MnFe2Ni (P3m1)

This crystal was built from MnFe2Co (P3m1; itself made from MnFe3 by substitution) by replacing Co by Ni.

Method
VASP relaxed the cell in PBE, with PBE PAW potentials (Mn_pv, Fe, Ni), a 500 eV cutoff, Gaussian smearing of 0.1 eV. That geometry also served for SCAN (VASP). A copy was also relaxed with the machine-learned potential SevenNet-0.

Computing times, on virtual CPUs of a shared server
Method | k-points | One run
PBE (VASP) | 18×18×5 | 4.5 min on 2 CPUs
SCAN (VASP) | 18×18×5 | 14 min on 4 CPUs
SevenNet-0 | n/a | under 1 s on 1 CPU
One run is the wall time to compute the 4-atom cell from scratch, at fixed geometry with those k-points, plus any analysis of its bands, orbitals and charges, which differs between methods.

The density of states is a broadened average over interpolated bands, and can be 20% or more from the value at the Fermi level itself. The formation energy's elemental references include antiferromagnetic fcc Mn. The Fermi velocity is from interpolated bands, which at times puts it 10 to 20% too low. The spins were started parallel, and another order may lie lower.

Properties
Property | Method and value
Formation energy (eV/atom) | SevenNet-0 gives −0.045
Spin moment per atom (μB) | SCAN gives 2.31
Volume per atom (Å³) | SevenNet-0 gives 10.71
Bulk modulus (GPa) | SevenNet-0 gives 242
Density of states at E_F (states/eV per atom) | SCAN gives 0.93
Mean Fermi velocity (10⁵ m/s) | SCAN gives 2.7

The force field MEAM disagrees on the volume per atom, giving 11.74 Å³. PBE in the program GPAW has no result, as it didn't converge within the allowed steps.

Stability
At 0 K, SevenNet-0 finds no imaginary vibration in a supercell of 64 atoms. In PBE it is unstable against its elements.

Structure
The crystal is trigonal, P3m1 (No. 156), with a = 2.482 Å, c = 8.032 Å. Its sites are Mn 1b (1/3, 2/3, 0.993); Fe 1b (1/3, 2/3, 0.504), 1a (0, 0, 0.757); Ni 1a (0, 0, 0.246).